Relaxed structures: MgPb3SnS5

A uniaxial stress strained MgPb3SnS5 along [0001]. Positive strain is tensile. The atoms and the rest of the lattice relaxed, so that the only stress is the imposed one.

MgPb3SnS5 (R3m), relaxed in r2SCAN+SOC (our DFT code):
{"group": "R3m", "cell": {"a": 4.073, "c": 50.782}, "sites": [["Mg", "3a", 0, 0, 0.8003], ["Pb", "3a", 0, 0, 0.0003], ["Pb", "3a", 0, 0, 0.1969], ["Pb", "3a", 0, 0, 0.4038], ["S", "3a", 0, 0, 0.1069], ["S", "3a", 0, 0, 0.2981], ["S", "3a", 0, 0, 0.4939], ["S", "3a", 0, 0, 0.7021], ["S", "3a", 0, 0, 0.8991], ["Sn", "3a", 0, 0, 0.5986]]}

MgPb3SnS5 (R3m), relaxed in PBE0-1/3 (our DFT code):
{"group": "R3m", "cell": {"a": 4.072, "c": 50.618}, "sites": [["Mg", "3a", 0, 0, 0.8003], ["Pb", "3a", 0, 0, 0.0004], ["Pb", "3a", 0, 0, 0.1966], ["Pb", "3a", 0, 0, 0.404], ["S", "3a", 0, 0, 0.1068], ["S", "3a", 0, 0, 0.2985], ["S", "3a", 0, 0, 0.494], ["S", "3a", 0, 0, 0.7023], ["S", "3a", 0, 0, 0.8986], ["Sn", "3a", 0, 0, 0.5985]]}

MgPb3SnS5 (R3m), -1.2% uniaxial strain along [0001], relaxed in r2SCAN (our DFT code):
{"group": "R3m", "cell": {"a": 4.097, "c": 50.203}, "sites": [["Mg", "3a", 0, 0, 0.8003], ["Pb", "3a", 0, 0, 0.0003], ["Pb", "3a", 0, 0, 0.1968], ["Pb", "3a", 0, 0, 0.4039], ["S", "3a", 0, 0, 0.1069], ["S", "3a", 0, 0, 0.2983], ["S", "3a", 0, 0, 0.4939], ["S", "3a", 0, 0, 0.7022], ["S", "3a", 0, 0, 0.8988], ["Sn", "3a", 0, 0, 0.5985]]}

MgPb3SnS5 (R3m), -1.2% uniaxial strain along [0001], relaxed in PBEsol (our DFT code):
{"group": "R3m", "cell": {"a": 4.06, "c": 49.566}, "sites": [["Mg", "3a", 0, 0, 0.8003], ["Pb", "3a", 0, 0, 0.0003], ["Pb", "3a", 0, 0, 0.1969], ["Pb", "3a", 0, 0, 0.4039], ["S", "3a", 0, 0, 0.1069], ["S", "3a", 0, 0, 0.2982], ["S", "3a", 0, 0, 0.494], ["S", "3a", 0, 0, 0.7022], ["S", "3a", 0, 0, 0.8989], ["Sn", "3a", 0, 0, 0.5986]]}

MgPb3SnS5 (R3m), -1.2% uniaxial strain along [0001], relaxed in r2SCAN+SOC (our DFT code):
{"group": "R3m", "cell": {"a": 4.09, "c": 50.172}, "sites": [["Mg", "3a", 0, 0, 0.8003], ["Pb", "3a", 0, 0, 0.0003], ["Pb", "3a", 0, 0, 0.1969], ["Pb", "3a", 0, 0, 0.4038], ["S", "3a", 0, 0, 0.1069], ["S", "3a", 0, 0, 0.2981], ["S", "3a", 0, 0, 0.4939], ["S", "3a", 0, 0, 0.7021], ["S", "3a", 0, 0, 0.8991], ["Sn", "3a", 0, 0, 0.5986]]}

MgPb3SnS5 (R3m), -1.2% uniaxial strain along [0001], relaxed in PBE0-1/3 (our DFT code):
{"group": "R3m", "cell": {"a": 4.089, "c": 50.007}, "sites": [["Mg", "3a", 0, 0, 0.8003], ["Pb", "3a", 0, 0, 0.0004], ["Pb", "3a", 0, 0, 0.1966], ["Pb", "3a", 0, 0, 0.404], ["S", "3a", 0, 0, 0.1068], ["S", "3a", 0, 0, 0.2985], ["S", "3a", 0, 0, 0.494], ["S", "3a", 0, 0, 0.7023], ["S", "3a", 0, 0, 0.8986], ["Sn", "3a", 0, 0, 0.5985]]}

MgPb3SnS5 (R3m), -1.2% uniaxial strain along [0001], relaxed in HSE06 (our DFT code):
{"group": "R3m", "cell": {"a": 4.096, "c": 50.056}, "sites": [["Mg", "3a", 0, 0, 0.1997], ["Pb", "3a", 0, 0, 0.596], ["Pb", "3a", 0, 0, 0.8034], ["Pb", "3a", 0, 0, 0.9996], ["S", "3a", 0, 0, 0.1013], ["S", "3a", 0, 0, 0.2977], ["S", "3a", 0, 0, 0.5061], ["S", "3a", 0, 0, 0.7016], ["S", "3a", 0, 0, 0.8931], ["Sn", "3a", 0, 0, 0.4015]]}

MgPb3SnS5 (R3m), -1.2% uniaxial strain along [0001], relaxed in LDA (CP2K):
{"group": "R3m", "cell": {"a": 4.019, "c": 48.829}, "sites": [["Mg", "3a", 0, 0, 0.8002], ["Pb", "3a", 0, 0, 0.0005], ["Pb", "3a", 0, 0, 0.1971], ["Pb", "3a", 0, 0, 0.4034], ["S", "3a", 0, 0, 0.1062], ["S", "3a", 0, 0, 0.2986], ["S", "3a", 0, 0, 0.4944], ["S", "3a", 0, 0, 0.7021], ["S", "3a", 0, 0, 0.8988], ["Sn", "3a", 0, 0, 0.5987]]}

MgPb3SnS5 (R3m), -2.4% uniaxial strain along [0001], relaxed in r2SCAN (our DFT code):
{"group": "R3m", "cell": {"a": 4.114, "c": 49.593}, "sites": [["Mg", "3a", 0, 0, 0.8003], ["Pb", "3a", 0, 0, 0.0003], ["Pb", "3a", 0, 0, 0.1968], ["Pb", "3a", 0, 0, 0.4039], ["S", "3a", 0, 0, 0.1069], ["S", "3a", 0, 0, 0.2982], ["S", "3a", 0, 0, 0.4939], ["S", "3a", 0, 0, 0.7022], ["S", "3a", 0, 0, 0.8988], ["Sn", "3a", 0, 0, 0.5985]]}

MgPb3SnS5 (R3m), -2.4% uniaxial strain along [0001], relaxed in PBEsol (our DFT code):
{"group": "R3m", "cell": {"a": 4.078, "c": 48.964}, "sites": [["Mg", "3a", 0, 0, 0.1996], ["Pb", "3a", 0, 0, 0.5961], ["Pb", "3a", 0, 0, 0.8031], ["Pb", "3a", 0, 0, 0.9997], ["S", "3a", 0, 0, 0.1011], ["S", "3a", 0, 0, 0.2978], ["S", "3a", 0, 0, 0.5061], ["S", "3a", 0, 0, 0.7018], ["S", "3a", 0, 0, 0.8931], ["Sn", "3a", 0, 0, 0.4015]]}

MgPb3SnS5 (R3m), -2.4% uniaxial strain along [0001], relaxed in r2SCAN+SOC (our DFT code):
{"group": "R3m", "cell": {"a": 4.107, "c": 49.563}, "sites": [["Mg", "3a", 0, 0, 0.8003], ["Pb", "3a", 0, 0, 0.0003], ["Pb", "3a", 0, 0, 0.1969], ["Pb", "3a", 0, 0, 0.4038], ["S", "3a", 0, 0, 0.107], ["S", "3a", 0, 0, 0.2981], ["S", "3a", 0, 0, 0.4939], ["S", "3a", 0, 0, 0.7021], ["S", "3a", 0, 0, 0.8991], ["Sn", "3a", 0, 0, 0.5986]]}

MgPb3SnS5 (R3m), -2.4% uniaxial strain along [0001], relaxed in PBE0-1/3 (our DFT code):
{"group": "R3m", "cell": {"a": 4.106, "c": 49.4}, "sites": [["Mg", "3a", 0, 0, 0.1997], ["Pb", "3a", 0, 0, 0.5959], ["Pb", "3a", 0, 0, 0.8034], ["Pb", "3a", 0, 0, 0.9996], ["S", "3a", 0, 0, 0.1014], ["S", "3a", 0, 0, 0.2977], ["S", "3a", 0, 0, 0.5061], ["S", "3a", 0, 0, 0.7016], ["S", "3a", 0, 0, 0.8932], ["Sn", "3a", 0, 0, 0.4015]]}

MgPb3SnS5 (R3m), -2.4% uniaxial strain along [0001], relaxed in HSE06 (our DFT code):
{"group": "R3m", "cell": {"a": 4.113, "c": 49.448}, "sites": [["Mg", "3a", 0, 0, 0.1997], ["Pb", "3a", 0, 0, 0.596], ["Pb", "3a", 0, 0, 0.8033], ["Pb", "3a", 0, 0, 0.9996], ["S", "3a", 0, 0, 0.1013], ["S", "3a", 0, 0, 0.2977], ["S", "3a", 0, 0, 0.5061], ["S", "3a", 0, 0, 0.7016], ["S", "3a", 0, 0, 0.8931], ["Sn", "3a", 0, 0, 0.4015]]}

MgPb3SnS5 (R3m), -2.4% uniaxial strain along [0001], relaxed in LDA (CP2K):
{"group": "R3m", "cell": {"a": 4.036, "c": 48.236}, "sites": [["Mg", "3a", 0, 0, 0.1998], ["Pb", "3a", 0, 0, 0.5966], ["Pb", "3a", 0, 0, 0.8029], ["Pb", "3a", 0, 0, 0.9995], ["S", "3a", 0, 0, 0.1012], ["S", "3a", 0, 0, 0.2979], ["S", "3a", 0, 0, 0.5056], ["S", "3a", 0, 0, 0.7014], ["S", "3a", 0, 0, 0.8938], ["Sn", "3a", 0, 0, 0.4013]]}

MgPb3SnS5 (R3m), -3.6% uniaxial strain along [0001], relaxed in r2SCAN (our DFT code):
{"group": "R3m", "cell": {"a": 4.132, "c": 48.984}, "sites": [["Mg", "3a", 0, 0, 0.1996], ["Pb", "3a", 0, 0, 0.5961], ["Pb", "3a", 0, 0, 0.8032], ["Pb", "3a", 0, 0, 0.9997], ["S", "3a", 0, 0, 0.1012], ["S", "3a", 0, 0, 0.2978], ["S", "3a", 0, 0, 0.5061], ["S", "3a", 0, 0, 0.7018], ["S", "3a", 0, 0, 0.8931], ["Sn", "3a", 0, 0, 0.4015]]}

MgPb3SnS5 (R3m), -3.6% uniaxial strain along [0001], relaxed in PBEsol (our DFT code):
{"group": "R3m", "cell": {"a": 4.096, "c": 48.362}, "sites": [["Mg", "3a", 0, 0, 0.1996], ["Pb", "3a", 0, 0, 0.5961], ["Pb", "3a", 0, 0, 0.8031], ["Pb", "3a", 0, 0, 0.9997], ["S", "3a", 0, 0, 0.1011], ["S", "3a", 0, 0, 0.2978], ["S", "3a", 0, 0, 0.5061], ["S", "3a", 0, 0, 0.7018], ["S", "3a", 0, 0, 0.8931], ["Sn", "3a", 0, 0, 0.4015]]}

MgPb3SnS5 (R3m), -3.6% uniaxial strain along [0001], relaxed in r2SCAN+SOC (our DFT code):
{"group": "R3m", "cell": {"a": 4.125, "c": 48.953}, "sites": [["Mg", "3a", 0, 0, 0.8003], ["Pb", "3a", 0, 0, 0.0003], ["Pb", "3a", 0, 0, 0.1969], ["Pb", "3a", 0, 0, 0.4038], ["S", "3a", 0, 0, 0.107], ["S", "3a", 0, 0, 0.298], ["S", "3a", 0, 0, 0.4939], ["S", "3a", 0, 0, 0.7021], ["S", "3a", 0, 0, 0.8991], ["Sn", "3a", 0, 0, 0.5986]]}

MgPb3SnS5 (R3m), -3.6% uniaxial strain along [0001], relaxed in PBE0-1/3 (our DFT code):
{"group": "R3m", "cell": {"a": 4.123, "c": 48.792}, "sites": [["Mg", "3a", 0, 0, 0.1997], ["Pb", "3a", 0, 0, 0.5959], ["Pb", "3a", 0, 0, 0.8034], ["Pb", "3a", 0, 0, 0.9996], ["S", "3a", 0, 0, 0.1014], ["S", "3a", 0, 0, 0.2977], ["S", "3a", 0, 0, 0.5061], ["S", "3a", 0, 0, 0.7016], ["S", "3a", 0, 0, 0.8931], ["Sn", "3a", 0, 0, 0.4015]]}

MgPb3SnS5 (R3m), -3.6% uniaxial strain along [0001], relaxed in HSE06 (our DFT code):
{"group": "R3m", "cell": {"a": 4.13, "c": 48.84}, "sites": [["Mg", "3a", 0, 0, 0.1997], ["Pb", "3a", 0, 0, 0.5959], ["Pb", "3a", 0, 0, 0.8033], ["Pb", "3a", 0, 0, 0.9996], ["S", "3a", 0, 0, 0.1013], ["S", "3a", 0, 0, 0.2977], ["S", "3a", 0, 0, 0.5061], ["S", "3a", 0, 0, 0.7017], ["S", "3a", 0, 0, 0.8931], ["Sn", "3a", 0, 0, 0.4015]]}

MgPb3SnS5 (R3m), -3.6% uniaxial strain along [0001], relaxed in LDA (CP2K):
{"group": "R3m", "cell": {"a": 4.053, "c": 47.643}, "sites": [["Mg", "3a", 0, 0, 0.1997], ["Pb", "3a", 0, 0, 0.5966], ["Pb", "3a", 0, 0, 0.8029], ["Pb", "3a", 0, 0, 0.9996], ["S", "3a", 0, 0, 0.1012], ["S", "3a", 0, 0, 0.298], ["S", "3a", 0, 0, 0.5056], ["S", "3a", 0, 0, 0.7014], ["S", "3a", 0, 0, 0.8938], ["Sn", "3a", 0, 0, 0.4013]]}

MgPb3SnS5 (R3m), -3.6% uniaxial strain along [0001], other dimensions held, relaxed in r2SCAN (our DFT code):
{"group": "R3m", "cell": {"a": 4.08, "c": 48.984}, "sites": [["Mg", "3a", 0, 0, 0.8004], ["Pb", "3a", 0, 0, 0.0003], ["Pb", "3a", 0, 0, 0.1968], ["Pb", "3a", 0, 0, 0.404], ["S", "3a", 0, 0, 0.107], ["S", "3a", 0, 0, 0.2981], ["S", "3a", 0, 0, 0.4938], ["S", "3a", 0, 0, 0.7022], ["S", "3a", 0, 0, 0.8989], ["Sn", "3a", 0, 0, 0.5985]]}

MgPb3SnS5 (R3m), -3.6% uniaxial strain along [0001], other dimensions held, relaxed in PBEsol (our DFT code):
{"group": "R3m", "cell": {"a": 4.042, "c": 48.362}, "sites": [["Mg", "3a", 0, 0, 0.1996], ["Pb", "3a", 0, 0, 0.596], ["Pb", "3a", 0, 0, 0.8032], ["Pb", "3a", 0, 0, 0.9997], ["S", "3a", 0, 0, 0.1011], ["S", "3a", 0, 0, 0.2978], ["S", "3a", 0, 0, 0.5062], ["S", "3a", 0, 0, 0.7019], ["S", "3a", 0, 0, 0.8929], ["Sn", "3a", 0, 0, 0.4015]]}

MgPb3SnS5 (R3m), -3.6% uniaxial strain along [0001], other dimensions held, relaxed in r2SCAN+SOC (our DFT code):
{"group": "R3m", "cell": {"a": 4.073, "c": 48.953}, "sites": [["Mg", "3a", 0, 0, 0.1997], ["Pb", "3a", 0, 0, 0.5961], ["Pb", "3a", 0, 0, 0.8031], ["Pb", "3a", 0, 0, 0.9997], ["S", "3a", 0, 0, 0.1009], ["S", "3a", 0, 0, 0.2979], ["S", "3a", 0, 0, 0.5062], ["S", "3a", 0, 0, 0.702], ["S", "3a", 0, 0, 0.8929], ["Sn", "3a", 0, 0, 0.4014]]}

MgPb3SnS5 (R3m), -3.6% uniaxial strain along [0001], other dimensions held, relaxed in PBE0-1/3 (our DFT code):
{"group": "R3m", "cell": {"a": 4.072, "c": 48.792}, "sites": [["Mg", "3a", 0, 0, 0.8003], ["Pb", "3a", 0, 0, 0.0004], ["Pb", "3a", 0, 0, 0.1965], ["Pb", "3a", 0, 0, 0.4042], ["S", "3a", 0, 0, 0.107], ["S", "3a", 0, 0, 0.2983], ["S", "3a", 0, 0, 0.4938], ["S", "3a", 0, 0, 0.7024], ["S", "3a", 0, 0, 0.8986], ["Sn", "3a", 0, 0, 0.5984]]}

MgPb3SnS5 (R3m), -3.6% uniaxial strain along [0001], other dimensions held, relaxed in HSE06 (our DFT code):
{"group": "R3m", "cell": {"a": 4.079, "c": 48.84}, "sites": [["Mg", "3a", 0, 0, 0.1997], ["Pb", "3a", 0, 0, 0.5959], ["Pb", "3a", 0, 0, 0.8034], ["Pb", "3a", 0, 0, 0.9996], ["S", "3a", 0, 0, 0.1013], ["S", "3a", 0, 0, 0.2977], ["S", "3a", 0, 0, 0.5062], ["S", "3a", 0, 0, 0.7017], ["S", "3a", 0, 0, 0.893], ["Sn", "3a", 0, 0, 0.4015]]}

MgPb3SnS5 (R3m), -3.6% uniaxial strain along [0001], other dimensions held, relaxed in LDA (CP2K):
{"group": "R3m", "cell": {"a": 4.002, "c": 47.643}, "sites": [["Mg", "3a", 0, 0, 0.8002], ["Pb", "3a", 0, 0, 0.0004], ["Pb", "3a", 0, 0, 0.1971], ["Pb", "3a", 0, 0, 0.4035], ["S", "3a", 0, 0, 0.1063], ["S", "3a", 0, 0, 0.2985], ["S", "3a", 0, 0, 0.4943], ["S", "3a", 0, 0, 0.7021], ["S", "3a", 0, 0, 0.8988], ["Sn", "3a", 0, 0, 0.5987]]}
